Relaxed structures: In3Ga3PSb5

In In3Ga3PSb5, every Ga atom was replaced by B or Al. Each began in the structure of In3Ga3PSb5, and the atoms and the lattice relaxed within its symmetry.

In3Ga3PSb5 (Pmm2), relaxed in PBEsol (VASP):
{"group": "Pmm2", "cell": {"a": 5.515, "b": 5.565, "c": 9.277}, "sites": [["Ga", "1a", 0, 0, 0.1094], ["Ga", "1a", 0, 0, 0.4174], ["Ga", "1d", 0.5, 0.5, 0.9783], ["In", "1a", 0, 0, 0.7515], ["In", "1d", 0.5, 0.5, 0.3013], ["In", "1d", 0.5, 0.5, 0.6633], ["P", "1b", 0, 0.5, 0.7162], ["Sb", "1b", 0, 0.5, 0.0318], ["Sb", "1b", 0, 0.5, 0.4098], ["Sb", "1c", 0.5, 0, 0.2036], ["Sb", "1c", 0.5, 0, 0.5382], ["Sb", "1c", 0.5, 0, 0.8791]]}

In3Al3PSb5 (Pmm2), held on the lattice of In3Ga3PSb5, relaxed in PBEsol (VASP):
{"group": "Pmm2", "cell": {"a": 5.514, "b": 5.565, "c": 9.279}, "sites": [["Al", "1a", 0, 0, 0.1133], ["Al", "1a", 0, 0, 0.4235], ["Al", "1d", 0.5, 0.5, 0.973], ["In", "1a", 0, 0, 0.7552], ["In", "1d", 0.5, 0.5, 0.2982], ["In", "1d", 0.5, 0.5, 0.6574], ["P", "1b", 0, 0.5, 0.7162], ["Sb", "1b", 0, 0.5, 0.0319], ["Sb", "1b", 0, 0.5, 0.41], ["Sb", "1c", 0.5, 0, 0.2033], ["Sb", "1c", 0.5, 0, 0.5376], ["Sb", "1c", 0.5, 0, 0.8804]]}
